Orthorhombic TaWMo6 from first principles

The starting structure is that of Mo (Fm-3m), with 1/8 of the Mo replaced by Ta and 1/8 of the Mo replaced by W in one ordered arrangement.

How was it computed?
The geometry is from PBEsol (GPAW, 550 eV cutoff) under symmetry constraints. Single-point runs followed with r2SCAN+rVV10 (VASP). Values from the machine-learned potential MACE-MPA-0 follow a separate relaxation.

Computing times, on virtual CPUs of a shared server
Method | k-points | One run
PBEsol (GPAW) | 9×9×9 | 5.1 min on 8 CPUs
r2SCAN+rVV10 (VASP) | 9×9×9 | not given
MACE-MPA-0 | n/a | under 1 s on 1 CPU
One run is the wall time to compute the 8-atom cell from scratch, at fixed geometry with those k-points, plus any analysis of its bands, orbitals and charges, which differs between methods.

A machine-learned potential finds that this structure, once disturbed, distorts and gains at least 346 meV per atom. The density of states is a broadened average over interpolated bands, and can be 20% or more from the value at the Fermi level itself.

Where are the atoms?
data_TaWMo6
_symmetry_space_group_name_H-M 'Fmm2'
_symmetry_Int_Tables_number 42
_cell_length_a 5.263
_cell_length_b 9.213
_cell_length_c 10.543
_cell_angle_alpha 90
_cell_angle_beta 90
_cell_angle_gamma 90
loop_
_atom_site_label
_atom_site_fract_x
_atom_site_fract_y
_atom_site_fract_z
Mo1 0.25 0.25 0.4997
Mo2 0 0 0.8708
Mo3 0.25 0.25 0.2503
Mo4 0 0 0.6255
Ta1 0 0 0.1243
W1 0 0 0.3795

What does the calculation predict?
Formation energy (eV/atom): PBEsol gives 0.292, MACE-MPA-0 gives 0.269
Volume per atom (Å³): PBEsol gives 15.98, MACE-MPA-0 gives 16.37
Density of states at E_F (states/eV per atom): PBEsol gives 0.80, r2SCAN+rVV10 gives 0.69

It has no band gap in PBEsol, and the states at the Fermi level are mainly Mo d. The force field EAM has no result, as it relaxes the crystal to another structure.

What is known of its stability?
At 0 K, MACE-MPA-0 finds it unstable, with imaginary vibration at the zone centre (down to 105i cm⁻¹). In PBEsol it is unstable against its elements.